Monoclinic Nb3V2N5 from first principles

The starting structure is that of NbN (P-6m2), with 2/5 of the Nb replaced by V in one ordered arrangement.

Method
VASP relaxed the cell in r2SCAN, with PBE PAW potentials (N, V_sv, Nb_sv), a 520 eV cutoff, Gaussian smearing of 0.1 eV. That geometry also served for AM05 (Quantum ESPRESSO). A copy was also relaxed with PBEsol (GPAW) and the machine-learned potential MACE-MPA-0.

Computing times, on virtual CPUs of a shared Intel Xeon server
Method | k-points | One run
r2SCAN (VASP) | 12×12×4 | not given
r2SCAN (GPAW) | 12×12×4 | 18 min on 8 CPUs
PBEsol (GPAW) | 12×12×4 | 6.1 min on 8 CPUs
AM05 (Quantum ESPRESSO) | 12×12×4 | not given
rSCAN (VASP) | 12×12×4 | not given
MACE-MPA-0 | n/a | under 1 s on 1 CPU
One run is the wall time to compute the 10-atom cell from scratch, at fixed geometry with those k-points, plus any analysis of its bands, orbitals and charges, which differs between methods.

The density of states is a broadened average over interpolated bands, and can be 20% or more from the value at the Fermi level itself.

Structure
The crystal is monoclinic (Cm). Its primitive cell in extended XYZ format, in Å:
10
Lattice="3.7363 -1.4429 0.0105 3.7363 1.4429 0.0105 -2.9502 0 9.2661" pbc="T T T"
N 1.113 0 1.226
N 6.464 0 3.097
N 4.424 0 4.903
N 2.322 0 6.838
N 0.212 0 8.692
V 1.172 0 3.393
V 2.385 0 9.003
Nb 3.24 0 1.551
Nb -0.924 0 5.205
Nb 4.465 0 7.171

Properties
Property | Method and value
Formation energy (eV/atom) | r2SCAN gives −1.335, PBEsol gives −1.308, MACE-MPA-0 gives −0.946
Volume per atom (Å³) | r2SCAN gives 10.00, PBEsol gives 9.79, MACE-MPA-0 gives 10.19
Bulk modulus (GPa) | MACE-MPA-0 gives 330
Density of states within 0.4 eV of E_F (states/eV per atom) | r2SCAN gives 0.18, PBEsol gives 0.22, AM05 gives 0.22

It has no band gap in r2SCAN, and the states at the Fermi level are mainly V d and Nb d.

Stability
At 0 K, MACE-MPA-0 finds no imaginary vibration in a supercell of 40 atoms.